Relaxed structures: Bi2O2Te

In Bi2O2Te, one Bi atom in 10 was replaced by Sr or Lu. All runs used one cell of 25 atoms, in which the atoms and the lattice relaxed.

Sr substituting for Bi in Bi2O2Te (I4/mmm), 1 in 10, relaxed in r2SCAN:
{"group": "I4", "cell": {"a": 8.911, "c": 13.14}, "sites": [["Bi", "2a", 0, 0, 0.7422], ["Bi", "8c", 0.0971, 0.7042, 0.2437], ["Bi", "8c", 0.1012, 0.6984, 0.5601], ["O", "4b", 0, 0.5, 0.1479], ["O", "8c", 0.0962, 0.1993, 0.6502], ["O", "8c", 0.1051, 0.2088, 0.1535], ["Sr", "2a", 0, 0, 0.0477], ["Te", "2a", 0, 0, 0.3892], ["Te", "8c", 0.1009, 0.6963, 0.8987]]}

Sr substituting for Bi in Bi2O2Te (I4/mmm), 1 in 10, relaxed in PBEsol:
{"group": "I4", "cell": {"a": 8.857, "c": 12.944}, "sites": [["Bi", "2a", 0, 0, 0.7447], ["Bi", "8c", 0.0976, 0.7027, 0.2447], ["Bi", "8c", 0.1021, 0.6992, 0.5572], ["O", "4b", 0, 0.5, 0.1479], ["O", "8c", 0.0964, 0.1998, 0.6503], ["O", "8c", 0.1046, 0.2074, 0.1533], ["Sr", "2a", 0, 0, 0.0484], ["Te", "2a", 0, 0, 0.3936], ["Te", "8c", 0.1007, 0.6957, 0.8989]]}

Lu substituting for Bi in Bi2O2Te (I4/mmm), 1 in 10, relaxed in r2SCAN:
{"group": "I4", "cell": {"a": 8.89, "c": 12.738}, "sites": [["Bi", "2a", 0, 0, 0.7487], ["Bi", "8c", 0.1006, 0.7008, 0.2433], ["Bi", "8c", 0.1016, 0.7004, 0.5522], ["Lu", "2a", 0, 0, 0.0629], ["O", "4b", 0, 0.5, 0.1507], ["O", "8c", 0.0981, 0.1962, 0.1474], ["O", "8c", 0.1026, 0.2006, 0.65], ["Te", "2a", 0, 0, 0.4014], ["Te", "8c", 0.0979, 0.7069, 0.9036]]}

Lu substituting for Bi in Bi2O2Te (I4/mmm), 1 in 10, relaxed in PBEsol:
{"group": "I4", "cell": {"a": 8.837, "c": 12.579}, "sites": [["Bi", "2a", 0, 0, 0.7496], ["Bi", "8c", 0.1004, 0.7009, 0.2458], ["Bi", "8c", 0.101, 0.7, 0.5509], ["Lu", "2a", 0, 0, 0.0628], ["O", "4b", 0, 0.5, 0.1505], ["O", "8c", 0.0978, 0.1959, 0.1473], ["O", "8c", 0.1021, 0.2004, 0.6497], ["Te", "2a", 0, 0, 0.4002], ["Te", "8c", 0.0981, 0.7061, 0.9028]]}
